Relaxed structures: TaNbN

A uniaxial stress strained TaNbN along [110]. Positive strain is tensile. Indices refer to the conventional cell of the ordered crystal (P4/nmm). The atoms and the rest of the lattice relaxed, so that the only stress is the imposed one.

TaNbN (P4/nmm), -1.6% uniaxial strain along [110], relaxed in PBEsol (VASP):
{"group": "Cmme", "cell": {"a": 4.345, "b": 4.431, "c": 7.96}, "sites": [["N", "4g", 0, 0.25, 0.3802], ["Nb", "4g", 0, 0.25, 0.1015], ["Ta", "4g", 0, 0.25, 0.6577]]}

TaNbN (P4/nmm), -0.8% uniaxial strain along [110], relaxed in PBEsol (VASP):
{"group": "Cmme", "cell": {"a": 4.38, "b": 4.424, "c": 7.933}, "sites": [["N", "4g", 0, 0.25, 0.3798], ["Nb", "4g", 0, 0.25, 0.101], ["Ta", "4g", 0, 0.25, 0.6577]]}

TaNbN (P4/nmm), +0.8% uniaxial strain along [110], relaxed in PBEsol (VASP):
{"group": "Cmme", "cell": {"a": 4.408, "b": 4.451, "c": 7.89}, "sites": [["N", "4g", 0, 0.25, 0.6209], ["Nb", "4g", 0, 0.25, 0.8998], ["Ta", "4g", 0, 0.25, 0.3425]]}

TaNbN (P4/nmm), +1.6% uniaxial strain along [110], relaxed in PBEsol (VASP):
{"group": "Cmme", "cell": {"a": 4.402, "b": 4.486, "c": 7.869}, "sites": [["N", "4g", 0, 0.25, 0.6212], ["Nb", "4g", 0, 0.25, 0.9001], ["Ta", "4g", 0, 0.25, 0.3425]]}

TaNbN (P4/nmm), +1.6% uniaxial strain along [110], other dimensions held, relaxed in PBEsol (VASP):
{"group": "Cmme", "cell": {"a": 4.416, "b": 4.486, "c": 7.911}, "sites": [["N", "4g", 0, 0.25, 0.6211], ["Nb", "4g", 0, 0.25, 0.8996], ["Ta", "4g", 0, 0.25, 0.3427]]}
